Relaxed structures: B2PAs

Hydrostatic pressure was applied to B2PAs. The atoms and the lattice relaxed at each pressure.

B2PAs (P-4m2), relaxed in r2SCAN+D3(BJ) (GPAW):
{"group": "P-4m2", "cell": {"a": 3.281, "c": 4.646}, "sites": [["As", "1a", 0, 0, 0], ["B", "2g", 0, 0.5, 0.2625], ["P", "1c", 0.5, 0.5, 0.5]]}

B2PAs (P-4m2), at 4 GPa, relaxed in r2SCAN (VASP):
{"group": "P-4m2", "cell": {"a": 3.266, "c": 4.624}, "sites": [["As", "1a", 0, 0, 0], ["B", "2g", 0, 0.5, 0.263], ["P", "1c", 0.5, 0.5, 0.5]]}

B2PAs (P-4m2), at 4 GPa, relaxed in PBEsol (VASP):
{"group": "P-4m2", "cell": {"a": 3.258, "c": 4.614}, "sites": [["As", "1a", 0, 0, 0], ["B", "2g", 0, 0.5, 0.2635], ["P", "1c", 0.5, 0.5, 0.5]]}

B2PAs (P-4m2), at 4 GPa, relaxed in AM05 (Quantum ESPRESSO):
{"group": "P-4m2", "cell": {"a": 3.257, "c": 4.611}, "sites": [["As", "1a", 0, 0, 0], ["B", "2g", 0, 0.5, 0.2636], ["P", "1c", 0.5, 0.5, 0.5]]}

B2PAs (P-4m2), at 4 GPa, relaxed in r2SCAN+D3(BJ) (GPAW):
{"group": "P-4m2", "cell": {"a": 3.255, "c": 4.609}, "sites": [["As", "1a", 0, 0, 0], ["B", "2g", 0, 0.5, 0.2627], ["P", "1c", 0.5, 0.5, 0.5]]}

B2PAs (P-4m2), at 8 GPa, relaxed in r2SCAN (VASP):
{"group": "P-4m2", "cell": {"a": 3.241, "c": 4.59}, "sites": [["As", "1a", 0, 0, 0], ["B", "2g", 0, 0.5, 0.2632], ["P", "1c", 0.5, 0.5, 0.5]]}

B2PAs (P-4m2), at 8 GPa, relaxed in PBEsol (VASP):
{"group": "P-4m2", "cell": {"a": 3.234, "c": 4.579}, "sites": [["As", "1a", 0, 0, 0], ["B", "2g", 0, 0.5, 0.2637], ["P", "1c", 0.5, 0.5, 0.5]]}

B2PAs (P-4m2), at 8 GPa, relaxed in AM05 (Quantum ESPRESSO):
{"group": "P-4m2", "cell": {"a": 3.233, "c": 4.576}, "sites": [["As", "1a", 0, 0, 0], ["B", "2g", 0, 0.5, 0.2638], ["P", "1c", 0.5, 0.5, 0.5]]}

B2PAs (P-4m2), at 8 GPa, relaxed in r2SCAN+D3(BJ) (GPAW):
{"group": "P-4m2", "cell": {"a": 3.232, "c": 4.575}, "sites": [["As", "1a", 0, 0, 0], ["B", "2g", 0, 0.5, 0.2629], ["P", "1c", 0.5, 0.5, 0.5]]}

B2PAs (P-4m2), at 12 GPa, relaxed in r2SCAN (VASP):
{"group": "P-4m2", "cell": {"a": 3.219, "c": 4.558}, "sites": [["As", "1a", 0, 0, 0], ["B", "2g", 0, 0.5, 0.2634], ["P", "1c", 0.5, 0.5, 0.5]]}

B2PAs (P-4m2), at 12 GPa, relaxed in PBEsol (VASP):
{"group": "P-4m2", "cell": {"a": 3.212, "c": 4.547}, "sites": [["As", "1a", 0, 0, 0], ["B", "2g", 0, 0.5, 0.2638], ["P", "1c", 0.5, 0.5, 0.5]]}

B2PAs (P-4m2), at 12 GPa, relaxed in AM05 (Quantum ESPRESSO):
{"group": "P-4m2", "cell": {"a": 3.21, "c": 4.544}, "sites": [["As", "1a", 0, 0, 0], ["B", "2g", 0, 0.5, 0.264], ["P", "1c", 0.5, 0.5, 0.5]]}

B2PAs (P-4m2), at 12 GPa, relaxed in r2SCAN+D3(BJ) (GPAW):
{"group": "P-4m2", "cell": {"a": 3.21, "c": 4.544}, "sites": [["As", "1a", 0, 0, 0], ["B", "2g", 0, 0.5, 0.263], ["P", "1c", 0.5, 0.5, 0.5]]}

B2PAs (P-4m2), at 16 GPa, relaxed in r2SCAN (VASP):
{"group": "P-4m2", "cell": {"a": 3.199, "c": 4.529}, "sites": [["As", "1a", 0, 0, 0], ["B", "2g", 0, 0.5, 0.2635], ["P", "1c", 0.5, 0.5, 0.5]]}

B2PAs (P-4m2), at 16 GPa, relaxed in PBEsol (VASP):
{"group": "P-4m2", "cell": {"a": 3.191, "c": 4.518}, "sites": [["As", "1a", 0, 0, 0], ["B", "2g", 0, 0.5, 0.264], ["P", "1c", 0.5, 0.5, 0.5]]}

B2PAs (P-4m2), at 16 GPa, relaxed in AM05 (Quantum ESPRESSO):
{"group": "P-4m2", "cell": {"a": 3.19, "c": 4.514}, "sites": [["As", "1a", 0, 0, 0], ["B", "2g", 0, 0.5, 0.2641], ["P", "1c", 0.5, 0.5, 0.5]]}

B2PAs (P-4m2), at 16 GPa, relaxed in r2SCAN+D3(BJ) (GPAW):
{"group": "P-4m2", "cell": {"a": 3.19, "c": 4.515}, "sites": [["As", "1a", 0, 0, 0], ["B", "2g", 0, 0.5, 0.2632], ["P", "1c", 0.5, 0.5, 0.5]]}
